Relaxed structures: KNaNb2O6

In KNaNb2O6, every Na atom was replaced by Li, Rb or Cs. Each began in the structure of KNaNb2O6, and the atoms and the lattice relaxed within its symmetry.

KLiNb2O6 (R3m), relaxed in r2SCAN:
{"group": "R3m", "cell": {"a": 5.604, "c": 14.063}, "sites": [["K", "3a", 0, 0, 0.5027], ["Li", "3a", 0, 0, 0.9443], ["Nb", "3a", 0, 0, 0.2496], ["Nb", "3a", 0, 0, 0.7455], ["O", "9b", 0.0011, 0.5005, 0.0137], ["O", "9b", 0.0095, 0.5048, 0.519]]}

KLiNb2O6 (R3m), relaxed in PBEsol:
{"group": "R3m", "cell": {"a": 5.587, "c": 13.998}, "sites": [["K", "3a", 0, 0, 0.5027], ["Li", "3a", 0, 0, 0.945], ["Nb", "3a", 0, 0, 0.2503], ["Nb", "3a", 0, 0, 0.7463], ["O", "9b", 0.0019, 0.501, 0.0134], ["O", "9b", 0.0102, 0.5051, 0.5185]]}

KLiNb2O6 (R3m), relaxed in r2SCAN+D3(BJ)-ATM:
{"group": "R3m", "cell": {"a": 5.592, "c": 14.021}, "sites": [["K", "3a", 0, 0, 0.5029], ["Li", "3a", 0, 0, 0.9448], ["Nb", "3a", 0, 0, 0.2497], ["Nb", "3a", 0, 0, 0.7458], ["O", "9b", 0.0015, 0.5008, 0.0135], ["O", "9b", 0.01, 0.505, 0.5188]]}

RbKNb2O6 (R3m), relaxed in PBEsol:
{"group": "R3m", "cell": {"a": 5.698, "c": 14.004}, "sites": [["K", "3a", 0, 0, 0.4999], ["Nb", "3a", 0, 0, 0.2441], ["Nb", "3a", 0, 0, 0.7441], ["O", "9b", 0.168, 0.336, 0.342], ["O", "9b", 0.1684, 0.3367, 0.8416], ["Rb", "3a", 0, 0, 0.0015]]}

RbKNb2O6 (R3m), relaxed in r2SCAN+D3(BJ)-ATM:
{"group": "R3m", "cell": {"a": 5.712, "c": 14.052}, "sites": [["K", "3a", 0, 0, 0.5002], ["Nb", "3a", 0, 0, 0.2567], ["Nb", "3a", 0, 0, 0.7568], ["O", "9b", 0.0037, 0.5018, 0.9911], ["O", "9b", 0.0044, 0.5022, 0.4915], ["Rb", "3a", 0, 0, 0.9986]]}
